Computed properties of Sr2Ir2O5 (P4/mmm)

The starting structure is that of Sr2Co2O5 (P4/mmm), with Co replaced by Ir.

Method
Quantum ESPRESSO relaxed the cell in PBEsol, with GBRV 1.5 ultrasoft PBEsol pseudopotentials, cutoffs of 45 Ry for the orbitals and 360 Ry for the density, and Gaussian smearing of 0.1 eV. That geometry also served for LAK (VASP). A copy was also relaxed with the machine-learned potential MACE-MPA-0.

Computing times, on virtual CPUs of a shared server
Method | k-points | One run
PBEsol (Quantum ESPRESSO) | 5×5×8 | 76 s on 8 CPUs
LAK (VASP) | 5×5×8 | not given
MACE-MPA-0 | n/a | under 1 s on 1 CPU
One run is the wall time to compute the 9-atom cell from scratch, at fixed geometry with those k-points, plus any analysis of its bands, orbitals and charges, which differs between methods.

A machine-learned potential finds that this structure, once disturbed, distorts and gains at least 92 meV per atom. The density of states is a broadened average over interpolated bands, and can be 20% or more from the value at the Fermi level itself. PBEsol often misses the gap of magnetic compounds like this one. The spins were started parallel, and another order may lie lower.

Structure
data_Sr2Ir2O5
_symmetry_space_group_name_H-M 'P4/mmm'
_symmetry_Int_Tables_number 123
_cell_length_a 5.567
_cell_length_b 5.567
_cell_length_c 3.905
_cell_angle_alpha 90
_cell_angle_beta 90
_cell_angle_gamma 90
loop_
_atom_site_label
_atom_site_fract_x
_atom_site_fract_y
_atom_site_fract_z
O1 0.2512 0.2512 0.5
O2 0 0 0
Sr1 0 0.5 0
Ir1 0 0 0.5
Ir2 0.5 0.5 0.5

Properties
Property | PBEsol | MACE-MPA-0 | LAK
Formation energy (eV/atom) | −1.532 | −1.596 | n/a
Spin moment per atom (μB) | 0.18 | n/a | 0.23
Volume per atom (Å³) | 13.45 | 13.89 | n/a
Density of states at E_F (states/eV per atom) | 0.65 | n/a | 0.29

It has no band gap in PBEsol, and the states at the Fermi level are mainly Ir d and O p. In GPAW, PBEsol gives a density of states at E_F of 0.74 states/eV per atom.

Stability
At 0 K, MACE-MPA-0 finds it unstable, with imaginary vibration at the zone centre (down to 190i cm⁻¹).